Relaxed structures from a DFT study of Y on In's site in InN (P63mc)

They can include metastable forms and reference structures, such as a clean host or a free molecule. Learned potentials proposed many of the starting structures, and made any amorphous part.

A periodic cell (In35N36Y), relaxed in r2SCAN:
72
Lattice="10.6423 0 0 5.3212 9.2165 0 0 0 11.4437" pbc="T T T"
N 3.549 2.046 2.161
N 7.098 2.045 2.161
N 10.643 2.047 2.209
N 5.325 5.119 2.154
N 8.874 5.119 2.161
N 12.417 5.118 2.16
N 7.099 8.193 2.159
N 10.645 8.191 2.153
N 14.192 8.192 2.161
In 5.323 1.021 2.847
In 3.552 4.096 2.842
In 7.097 4.096 2.843
In 5.325 7.167 2.843
In 8.872 7.168 2.847
In 12.416 7.167 2.846
In 1.778 1.022 2.871
In 8.867 1.02 2.876
In 10.645 4.098 2.875
N 1.783 1.027 5.038
N 5.33 1.025 5.014
N 8.876 1.026 5.042
N 3.559 4.101 5.011
N 7.103 4.101 5.012
N 10.652 4.1 5.042
N 5.331 7.17 5.012
N 8.879 7.173 5.015
N 12.423 7.172 5.013
In 3.562 2.057 5.704
In 7.098 2.056 5.706
In 10.651 2.052 5.731
In 5.331 5.124 5.708
In 8.872 5.127 5.707
In 12.432 5.127 5.706
In 7.104 8.19 5.706
In 10.652 8.197 5.707
In 14.199 8.188 5.705
N 10.642 2.043 7.913
N 3.558 2.052 7.868
N 7.086 2.052 7.871
N 5.324 5.118 7.879
N 8.863 5.122 7.872
N 12.428 5.122 7.871
N 7.096 8.18 7.871
N 10.645 8.19 7.877
N 14.191 8.177 7.869
In 1.8 1.009 8.553
In 5.321 1.022 8.567
In 8.844 1.005 8.55
In 3.55 4.095 8.572
In 7.096 4.095 8.572
In 10.645 4.119 8.554
In 5.323 7.165 8.571
In 8.87 7.167 8.566
In 12.416 7.165 8.568
N 1.854 0.99 10.713
N 5.327 1.023 10.735
N 8.799 0.982 10.712
N 3.559 4.1 10.742
N 7.106 4.099 10.744
N 10.654 4.18 10.713
N 5.331 7.174 10.742
N 8.883 7.174 10.732
N 12.419 7.171 10.735
In 3.574 2.048 11.431
In 7.082 2.046 11.432
Y 10.643 2.046 11.398
In 5.332 5.125 11.43
In 8.874 5.146 11.432
In 12.431 5.141 11.431
In 7.121 8.181 11.429
In 10.651 8.197 11.428
In 14.182 8.178 11.431

A periodic cell (In35N36Y, charge +2), relaxed in r2SCAN:
72
Lattice="10.6423 0 0 5.3212 9.2165 0 0 0 11.4437" pbc="T T T"
In 3.438 2.136 0.218
In 6.969 8.242 0.221
N 1.369 1.262 0.503
N 11.058 1.8 1.681
N 7.218 2.011 2.134
N 8.958 5.031 2.135
N 5.392 5.075 2.108
N 12.505 5.104 2.135
N 14.247 8.117 2.132
N 10.691 8.165 2.122
N 3.683 2.038 2.356
N 7.167 8.078 2.363
In 9.009 0.947 2.702
In 10.773 4.005 2.699
In 7.15 4.062 2.828
In 12.443 7.15 2.835
In 5.457 0.963 2.874
In 3.634 4.116 2.881
In 5.344 7.077 2.88
In 8.989 7.081 2.871
In 1.964 0.913 3.008
N 8.941 1.021 4.913
N 10.683 4.039 4.915
N 5.384 0.981 5.025
N 3.594 4.119 5.03
N 7.11 4.094 4.992
N 5.332 7.124 5.029
N 8.942 7.142 5.023
N 12.428 7.168 4.995
N 1.802 1.011 5.205
In 7.139 2.044 5.639
In 3.661 2.082 5.644
In 8.9 5.093 5.639
In 12.446 5.118 5.644
In 7.129 8.083 5.644
In 14.213 8.174 5.644
In 10.618 2.066 5.739
In 5.356 5.105 5.76
In 10.677 8.179 5.75
N 3.547 2.09 7.837
N 7.019 2.071 7.81
N 12.425 5.144 7.808
N 8.808 5.171 7.812
N 7.06 8.16 7.841
N 14.174 8.165 7.808
N 5.296 5.128 7.924
N 10.604 8.212 7.919
In 1.785 1.011 8.063
N 10.577 2.084 8.115
In 8.686 0.946 8.492
In 10.615 4.288 8.494
In 12.394 7.178 8.543
In 5.27 1.048 8.597
In 3.514 4.11 8.582
In 7.08 4.1 8.552
In 5.291 7.18 8.583
In 8.824 7.196 8.601
N 8.573 0.962 10.649
N 10.557 4.387 10.649
N 7.064 4.117 10.722
N 12.351 7.211 10.703
N 5.108 1.088 10.773
Y 10.387 2.197 10.847
N 3.479 4.099 10.752
N 5.287 7.23 10.752
N 8.718 7.327 10.775
In 6.933 2.075 11.425
In 5.282 5.145 11.393
In 12.382 5.197 11.414
In 8.77 5.252 11.426
In 10.584 8.234 11.407
In 14.112 8.193 11.412

A periodic cell (In35N36Y, charge +1, atomic moments summing to 0.6 μB), relaxed in r2SCAN:
72
Lattice="10.6423 0 0 5.3212 9.2165 0 0 0 11.4437" pbc="T T T"
In 3.419 2.12 0.147
In 6.972 8.272 0.149
N 1.347 1.278 0.559
N 10.968 1.857 1.741
N 7.213 2.011 2.141
N 8.958 5.036 2.139
N 5.383 5.082 2.111
N 12.495 5.099 2.142
N 14.244 8.13 2.139
N 10.685 8.168 2.12
N 3.689 2.043 2.291
N 7.166 8.073 2.296
In 9.012 0.964 2.732
In 10.762 3.995 2.73
In 7.146 4.067 2.82
In 12.441 7.151 2.827
In 1.962 0.914 2.931
In 5.442 0.973 2.869
In 3.629 4.101 2.874
In 5.355 7.092 2.871
In 8.972 7.088 2.865
N 8.952 1.029 4.942
N 10.683 4.026 4.944
N 5.37 0.991 5.025
N 3.594 4.1 5.03
N 7.112 4.094 4.983
N 5.345 7.134 5.026
N 8.926 7.149 5.021
N 12.429 7.166 4.988
N 1.797 1.016 5.083
In 7.14 2.045 5.635
In 8.9 5.094 5.638
In 12.447 5.113 5.641
In 14.216 8.176 5.642
In 3.607 2.05 5.671
In 5.357 5.105 5.742
In 7.129 8.146 5.668
In 10.674 8.18 5.737
In 10.674 2.034 5.787
N 3.527 2.068 7.841
N 7.026 2.071 7.803
N 12.428 5.145 7.806
N 8.812 5.166 7.809
N 7.064 8.188 7.841
N 14.173 8.162 7.806
N 5.302 5.125 7.908
N 10.614 8.207 7.907
N 10.589 2.075 8.099
In 1.815 0.992 8.491
In 8.701 0.951 8.483
In 10.618 4.269 8.485
In 12.398 7.175 8.549
In 5.275 1.048 8.576
In 3.52 4.099 8.563
In 7.083 4.098 8.55
In 5.301 7.181 8.564
In 8.823 7.194 8.581
N 8.581 0.959 10.643
N 10.562 4.381 10.642
N 3.488 4.108 10.734
N 7.068 4.112 10.723
N 5.282 7.218 10.735
N 12.355 7.207 10.712
N 5.128 1.082 10.753
N 8.728 7.31 10.756
Y 10.406 2.188 10.855
In 6.94 2.067 11.428
In 5.284 5.145 11.393
In 8.779 5.248 11.428
In 12.384 5.187 11.417
In 10.582 8.232 11.4
In 14.119 8.194 11.415

A periodic cell (In69N70Y), relaxed in r2SCAN:
140
Lattice="10.6423 6.1444 -5.7219 3.5474 12.2887 5.7219 12.4161 -3.0722 5.7219" pbc="T T T"
N 8.864 5.12 -3.561
N 12.414 5.122 -3.561
N 10.641 8.193 -3.52
In 7.092 4.094 -2.869
In 10.64 4.098 -2.872
In 8.864 7.166 -2.852
In 12.418 7.168 -2.851
N 1.843 0.987 -0.717
N 7.095 4.097 -0.698
N 10.64 4.1 -0.702
N 14.181 4.097 -0.701
N 17.71 4.092 -0.702
N 8.865 7.166 -0.686
N 12.423 7.167 -0.685
N 15.965 7.17 -0.697
N 10.646 10.246 -0.684
N 14.19 10.24 -0.698
N 12.419 13.311 -0.697
In 3.58 2.039 -0.012
In 7.109 2.051 -0.004
In 10.643 2.054 -0.013
In 14.195 2.051 -0.014
In 5.321 5.12 -0.007
In 8.866 5.119 -0.004
In 12.413 5.12 -0.004
In 15.95 5.123 -0.007
In 19.48 5.109 -0.013
In 7.093 8.191 -0.003
In 10.643 8.193 -0.012
In 14.194 8.195 -0.001
In 17.739 8.193 -0.006
In 8.867 11.262 -0.004
In 12.421 11.267 0
In 15.962 11.263 -0.004
In 14.191 14.338 -0.006
N 5.317 -1.024 2.161
N 3.547 2.047 2.163
N 7.096 2.048 2.167
N 17.736 2.048 2.162
N 10.633 2.056 2.155
N 14.199 2.055 2.153
N 1.773 5.121 2.162
N 5.32 5.119 2.164
N 8.865 5.119 2.165
N 12.414 5.119 2.165
N 15.962 5.122 2.162
N 19.508 5.117 2.161
N 7.092 8.19 2.166
N 10.641 8.191 2.159
N 14.19 8.195 2.169
N 17.738 8.195 2.165
N 21.285 8.19 2.161
N 8.866 11.263 2.165
N 12.419 11.264 2.17
N 15.962 11.264 2.167
N 19.506 11.263 2.167
N 10.643 14.334 2.162
N 14.192 14.337 2.165
N 17.733 14.334 2.167
In 12.416 1.057 2.843
In 19.511 7.166 2.85
In 5.321 1.023 2.854
In 8.869 1.023 2.855
In 15.963 1.024 2.854
In 3.546 4.095 2.853
In 7.092 4.096 2.857
In 10.639 4.1 2.856
In 14.189 4.099 2.855
In 17.733 4.095 2.853
In 5.32 7.166 2.856
In 8.868 7.168 2.853
In 12.414 7.168 2.851
In 15.964 7.169 2.852
In 23.059 7.171 2.872
In 7.096 10.236 2.856
In 10.641 10.239 2.851
In 14.192 10.242 2.864
In 17.733 10.241 2.861
In 21.282 10.238 2.851
In 8.872 13.311 2.855
In 12.417 13.313 2.853
In 15.962 13.31 2.861
In 19.51 13.312 2.851
In 17.734 16.385 2.852
N 10.577 -2.087 5.004
N 8.873 1.022 5.028
N 15.962 1.022 5.026
N 12.418 1.101 5.004
N 7.093 4.096 5.027
N 10.633 4.12 5.023
N 14.202 4.121 5.023
N 17.738 4.095 5.024
N 5.32 7.165 5.027
N 8.87 7.168 5.022
N 12.416 7.17 5.02
N 15.969 7.173 5.02
N 19.514 7.164 5.02
N 3.548 10.244 5.027
N 7.112 10.219 5.024
N 10.645 10.238 5.02
N 14.196 10.243 5.037
N 17.736 10.242 5.034
N 21.282 10.232 5.02
N 8.898 13.309 5.023
N 12.424 13.314 5.02
N 15.965 13.309 5.034
N 19.512 13.312 5.019
N 23.042 13.29 5.02
Y 12.417 -1.023 5.683
In 10.638 2.08 5.71
In 14.197 2.08 5.71
In 8.86 5.127 5.718
In 12.417 5.124 5.712
In 15.973 5.13 5.718
In 7.097 8.181 5.718
In 10.643 8.192 5.71
In 14.191 8.188 5.708
In 17.742 8.189 5.709
In 5.346 11.244 5.709
In 8.873 11.263 5.712
In 12.414 11.268 5.708
In 15.966 11.266 5.739
In 19.516 11.267 5.708
In 23.054 11.251 5.714
In 21.283 14.336 5.712
In 24.807 14.316 5.708
N 12.414 5.116 7.882
N 15.964 5.12 7.889
N 10.641 8.192 7.881
N 14.187 8.18 7.876
N 17.738 8.18 7.876
N 12.404 11.268 7.876
N 15.963 11.264 7.927
N 19.522 11.268 7.875
In 14.189 4.097 8.575
In 12.411 7.163 8.574
In 15.962 7.168 8.576
In 10.636 10.239 8.574
In 14.16 10.223 8.564
In 17.766 10.224 8.565

A periodic cell (In35N36Y), relaxed in HSE06:
72
Lattice="10.6423 0 0 5.3212 9.2165 0 0 0 11.4437" pbc="T T T"
N 3.547 2.045 2.159
N 7.1 2.045 2.159
N 10.643 2.046 2.204
N 5.325 5.119 2.152
N 8.875 5.118 2.159
N 12.417 5.116 2.159
N 7.099 8.194 2.159
N 10.645 8.191 2.151
N 14.192 8.193 2.159
In 5.323 1.021 2.845
In 3.551 4.095 2.843
In 7.097 4.095 2.843
In 5.324 7.167 2.843
In 8.872 7.168 2.847
In 12.417 7.166 2.845
In 1.776 1.023 2.873
In 8.869 1.021 2.874
In 10.645 4.095 2.874
N 1.784 1.027 5.041
N 5.329 1.025 5.013
N 8.875 1.026 5.041
N 3.559 4.101 5.012
N 7.102 4.101 5.012
N 10.651 4.101 5.041
N 5.331 7.17 5.012
N 8.879 7.173 5.015
N 12.423 7.173 5.013
In 3.562 2.057 5.705
In 7.097 2.056 5.706
In 10.651 2.051 5.728
In 5.331 5.124 5.709
In 8.872 5.128 5.707
In 12.432 5.128 5.706
In 7.104 8.19 5.707
In 10.652 8.197 5.708
In 14.199 8.188 5.705
N 10.643 2.044 7.916
N 3.558 2.052 7.87
N 7.087 2.052 7.87
N 5.325 5.118 7.88
N 8.863 5.122 7.872
N 12.428 5.122 7.87
N 7.098 8.18 7.872
N 10.645 8.191 7.878
N 14.192 8.178 7.87
In 1.802 1.008 8.555
In 5.322 1.022 8.569
In 8.843 1.006 8.552
In 3.551 4.095 8.571
In 7.097 4.094 8.572
In 10.646 4.122 8.556
In 5.323 7.166 8.571
In 8.872 7.166 8.569
In 12.417 7.165 8.57
N 1.837 0.999 10.716
N 5.327 1.026 10.737
N 8.817 0.993 10.714
N 3.555 4.099 10.743
N 7.109 4.097 10.744
N 10.654 4.161 10.715
N 5.33 7.177 10.743
N 8.88 7.173 10.735
N 12.422 7.17 10.738
In 3.568 2.044 11.428
In 7.087 2.042 11.428
Y 10.642 2.046 11.404
In 5.332 5.125 11.426
In 8.88 5.142 11.428
In 12.424 5.138 11.428
In 7.121 8.188 11.428
In 10.651 8.196 11.424
In 14.181 8.186 11.428

A periodic cell (In35N36Y, charge +2), relaxed in HSE06:
72
Lattice="10.6423 0 0 5.3212 9.2165 0 0 0 11.4437" pbc="T T T"
In 3.455 2.143 0.216
In 6.973 8.227 0.217
N 1.386 1.254 0.5
N 11.068 1.793 1.686
N 7.217 2.013 2.126
N 8.957 5.031 2.124
N 5.386 5.079 2.122
N 12.497 5.106 2.129
N 14.241 8.121 2.127
N 10.683 8.167 2.137
N 3.683 2.043 2.346
N 7.162 8.075 2.35
In 8.973 0.93 2.723
In 10.769 4.042 2.719
In 7.152 4.062 2.825
In 12.441 7.149 2.833
In 5.452 0.974 2.871
In 3.624 4.116 2.88
In 5.34 7.086 2.88
In 8.975 7.077 2.869
In 1.963 0.912 2.97
N 8.932 1.019 4.925
N 10.68 4.049 4.925
N 5.385 0.988 5.022
N 3.587 4.12 5.028
N 7.116 4.09 4.99
N 5.327 7.129 5.027
N 8.935 7.138 5.021
N 12.43 7.166 4.993
N 1.801 1.011 5.174
In 3.656 2.083 5.64
In 7.125 8.086 5.641
In 7.134 2.048 5.659
In 10.619 2.066 5.699
In 5.355 5.105 5.748
In 8.893 5.095 5.66
In 12.446 5.122 5.663
In 10.674 8.18 5.741
In 14.208 8.172 5.664
N 3.544 2.087 7.834
N 7.024 2.067 7.826
N 12.423 5.146 7.823
N 8.814 5.169 7.827
N 7.06 8.169 7.838
N 14.171 8.168 7.823
N 5.3 5.129 7.911
N 10.604 8.212 7.908
In 1.771 1.022 8.031
N 10.585 2.081 8.102
In 8.704 0.955 8.497
In 10.617 4.27 8.498
In 5.267 1.043 8.593
In 3.519 4.111 8.58
In 7.079 4.101 8.556
In 5.293 7.179 8.581
In 8.825 7.202 8.596
In 12.388 7.182 8.553
N 8.596 0.965 10.649
N 10.564 4.367 10.647
N 7.066 4.115 10.726
N 12.351 7.211 10.713
N 5.114 1.082 10.771
N 3.487 4.1 10.752
N 5.292 7.225 10.752
N 8.724 7.322 10.771
Y 10.391 2.195 10.915
In 6.942 2.066 11.413
In 5.288 5.143 11.405
In 8.782 5.248 11.412
In 12.384 5.191 11.405
In 10.582 8.233 11.417
In 14.117 8.192 11.404

A periodic cell (In35N36Y, charge +1, net moment 1 μB), relaxed in HSE06:
72
Lattice="10.6423 0 0 5.3212 9.2165 0 0 0 11.4437" pbc="T T T"
In 3.434 2.125 0.157
In 6.976 8.256 0.157
N 1.353 1.274 0.585
N 10.964 1.859 1.774
N 7.213 2.013 2.13
N 8.956 5.035 2.128
N 5.38 5.083 2.123
N 12.486 5.101 2.131
N 14.237 8.136 2.13
N 10.68 8.17 2.134
N 3.689 2.047 2.294
N 7.16 8.069 2.297
In 8.989 0.955 2.742
In 10.758 4.019 2.74
In 7.149 4.064 2.819
In 12.441 7.149 2.826
In 1.961 0.914 2.915
In 5.442 0.982 2.866
In 3.619 4.104 2.872
In 5.346 7.097 2.871
In 8.962 7.084 2.863
N 8.94 1.026 4.944
N 10.68 4.038 4.945
N 5.374 0.996 5.021
N 3.585 4.105 5.025
N 7.116 4.091 4.985
N 5.336 7.138 5.023
N 8.923 7.145 5.017
N 12.431 7.165 4.988
N 1.801 1.012 5.077
In 7.134 2.046 5.654
In 10.664 2.04 5.741
In 3.611 2.056 5.663
In 5.353 5.107 5.733
In 8.896 5.097 5.655
In 12.445 5.117 5.657
In 7.124 8.14 5.662
In 10.671 8.181 5.727
In 14.211 8.176 5.658
N 3.532 2.07 7.836
N 7.029 2.066 7.821
N 12.425 5.145 7.82
N 8.817 5.166 7.824
N 7.065 8.184 7.834
N 14.171 8.167 7.82
N 5.303 5.127 7.899
N 10.611 8.208 7.897
N 10.592 2.076 8.053
In 1.796 1.003 8.412
In 8.723 0.964 8.486
In 10.619 4.249 8.486
In 5.271 1.043 8.579
In 3.523 4.101 8.567
In 7.081 4.101 8.551
In 5.301 7.18 8.568
In 8.825 7.199 8.583
In 12.392 7.179 8.551
N 8.61 0.964 10.642
N 10.571 4.355 10.639
N 3.493 4.106 10.739
N 7.068 4.113 10.722
N 5.287 7.215 10.739
N 12.354 7.208 10.713
N 5.136 1.077 10.757
N 8.736 7.304 10.76
Y 10.422 2.179 10.914
In 6.955 2.062 11.414
In 5.29 5.142 11.404
In 8.791 5.237 11.413
In 12.385 5.184 11.405
In 10.582 8.231 11.413
In 14.122 8.194 11.405

A periodic cell (In35N36Y), relaxed in DD-RSH-CAM:
72
Lattice="10.6423 0 0 5.3212 9.2165 0 0 0 11.4437" pbc="T T T"
N 3.547 2.045 2.16
N 7.099 2.045 2.159
N 10.643 2.046 2.199
N 5.324 5.119 2.152
N 8.874 5.117 2.159
N 12.416 5.116 2.159
N 7.098 8.194 2.159
N 10.645 8.19 2.152
N 14.192 8.193 2.159
In 5.323 1.021 2.845
In 3.551 4.095 2.843
In 7.097 4.095 2.842
In 5.324 7.167 2.842
In 8.872 7.168 2.846
In 12.417 7.166 2.845
In 1.776 1.023 2.872
In 8.869 1.022 2.874
In 10.645 4.095 2.873
N 1.784 1.027 5.04
N 5.33 1.025 5.014
N 8.875 1.026 5.041
N 3.559 4.102 5.013
N 7.103 4.101 5.013
N 10.652 4.101 5.041
N 5.331 7.17 5.012
N 8.88 7.173 5.015
N 12.423 7.173 5.014
In 3.562 2.057 5.705
In 7.097 2.056 5.705
In 10.651 2.052 5.728
In 5.331 5.125 5.708
In 8.872 5.128 5.707
In 12.431 5.128 5.706
In 7.104 8.19 5.707
In 10.652 8.197 5.708
In 14.199 8.188 5.705
N 10.643 2.044 7.916
N 3.558 2.052 7.87
N 7.087 2.051 7.87
N 5.325 5.118 7.88
N 8.863 5.122 7.873
N 12.428 5.122 7.871
N 7.097 8.18 7.872
N 10.645 8.19 7.878
N 14.192 8.178 7.87
In 1.801 1.009 8.556
In 5.322 1.022 8.569
In 8.843 1.006 8.552
In 3.551 4.095 8.571
In 7.097 4.094 8.571
In 10.646 4.121 8.556
In 5.323 7.166 8.57
In 8.871 7.166 8.569
In 12.417 7.165 8.57
N 1.831 1.003 10.718
N 5.327 1.026 10.738
N 8.823 0.997 10.716
N 3.555 4.099 10.744
N 7.109 4.097 10.744
N 10.654 4.154 10.718
N 5.331 7.178 10.744
N 8.88 7.173 10.736
N 12.422 7.17 10.738
In 3.567 2.044 11.428
In 7.088 2.042 11.427
Y 10.642 2.046 11.406
In 5.332 5.125 11.426
In 8.881 5.142 11.427
In 12.423 5.137 11.427
In 7.121 8.19 11.427
In 10.651 8.196 11.423
In 14.181 8.188 11.427

A periodic cell (In35N36Y, charge +2), relaxed in DD-RSH-CAM:
72
Lattice="10.6423 0 0 5.3212 9.2165 0 0 0 11.4437" pbc="T T T"
In 3.457 2.145 0.22
In 6.973 8.224 0.221
N 1.388 1.253 0.508
N 11.063 1.796 1.686
N 7.216 2.013 2.126
N 8.955 5.032 2.125
N 5.385 5.079 2.122
N 12.496 5.107 2.129
N 14.239 8.12 2.127
N 10.682 8.167 2.136
N 3.683 2.044 2.35
N 7.161 8.073 2.355
In 8.972 0.93 2.723
In 10.768 4.043 2.718
In 7.151 4.062 2.824
In 12.44 7.15 2.832
In 5.452 0.974 2.87
In 3.623 4.118 2.881
In 5.338 7.085 2.88
In 8.975 7.078 2.869
In 1.961 0.913 2.965
N 8.931 1.019 4.925
N 10.68 4.051 4.926
N 5.386 0.988 5.021
N 3.588 4.122 5.028
N 7.115 4.09 4.991
N 5.325 7.128 5.027
N 8.937 7.138 5.02
N 12.429 7.167 4.994
N 1.801 1.012 5.174
In 3.656 2.083 5.636
In 7.124 8.086 5.636
In 7.133 2.048 5.659
In 10.618 2.067 5.697
In 5.355 5.106 5.748
In 8.893 5.096 5.659
In 12.446 5.122 5.663
In 10.674 8.18 5.74
In 14.208 8.172 5.664
N 3.546 2.088 7.829
N 7.024 2.066 7.827
N 12.422 5.146 7.824
N 8.814 5.168 7.828
N 7.06 8.165 7.832
N 14.17 8.168 7.824
N 5.299 5.128 7.913
N 10.604 8.212 7.909
In 1.773 1.02 8.023
N 10.585 2.081 8.101
In 8.707 0.957 8.499
In 10.616 4.267 8.499
In 5.266 1.044 8.592
In 3.518 4.11 8.579
In 7.079 4.101 8.556
In 5.293 7.18 8.58
In 8.823 7.202 8.594
In 12.388 7.182 8.552
N 8.605 0.969 10.652
N 7.066 4.116 10.726
N 10.566 4.358 10.65
N 12.351 7.211 10.713
N 5.117 1.083 10.771
N 3.487 4.1 10.751
N 5.292 7.225 10.752
N 8.725 7.32 10.772
Y 10.398 2.192 10.922
In 6.946 2.067 11.412
In 5.288 5.143 11.404
In 8.784 5.245 11.411
In 12.384 5.191 11.404
In 10.581 8.233 11.417
In 14.118 8.192 11.403

A periodic cell (In35N36Y, charge +1, net moment 1 μB), relaxed in DD-RSH-CAM:
72
Lattice="10.6423 0 0 5.3212 9.2165 0 0 0 11.4437" pbc="T T T"
In 3.441 2.129 0.164
In 6.977 8.247 0.163
N 1.361 1.268 0.578
N 10.967 1.857 1.764
N 7.211 2.014 2.131
N 8.955 5.035 2.128
N 5.379 5.084 2.124
N 12.483 5.102 2.133
N 14.235 8.137 2.131
N 10.678 8.17 2.135
N 3.689 2.049 2.299
N 7.158 8.068 2.302
In 8.989 0.956 2.742
In 10.757 4.018 2.74
In 7.149 4.064 2.819
In 12.44 7.151 2.826
In 1.958 0.916 2.907
In 5.442 0.982 2.867
In 3.617 4.107 2.874
In 5.343 7.097 2.872
In 8.962 7.083 2.863
N 8.939 1.025 4.946
N 10.68 4.041 4.947
N 5.375 0.996 5.021
N 3.585 4.108 5.027
N 7.116 4.091 4.987
N 5.333 7.138 5.025
N 8.924 7.145 5.018
N 12.431 7.165 4.989
N 1.8 1.013 5.075
In 7.134 2.047 5.655
In 10.662 2.042 5.735
In 3.612 2.058 5.657
In 5.354 5.107 5.734
In 8.895 5.097 5.656
In 12.444 5.119 5.658
In 7.123 8.137 5.655
In 10.671 8.181 5.727
In 14.21 8.176 5.659
N 3.535 2.072 7.833
N 7.03 2.066 7.823
N 12.425 5.145 7.821
N 8.818 5.165 7.825
N 7.064 8.18 7.831
N 14.171 8.167 7.822
N 5.303 5.126 7.901
N 10.611 8.208 7.898
N 10.595 2.074 8.059
In 1.795 1.003 8.372
In 8.725 0.964 8.488
In 10.619 4.247 8.488
In 5.272 1.043 8.578
In 3.523 4.102 8.567
In 7.081 4.1 8.552
In 5.3 7.179 8.568
In 8.825 7.198 8.582
In 12.392 7.179 8.551
N 8.616 0.968 10.645
N 10.571 4.348 10.642
N 3.493 4.106 10.739
N 7.068 4.113 10.724
N 5.287 7.216 10.74
N 12.354 7.208 10.714
N 5.137 1.077 10.757
N 8.737 7.304 10.759
Y 10.419 2.181 10.929
In 6.956 2.062 11.414
In 5.29 5.142 11.404
In 8.791 5.237 11.413
In 12.385 5.185 11.406
In 10.581 8.232 11.413
In 14.122 8.194 11.405
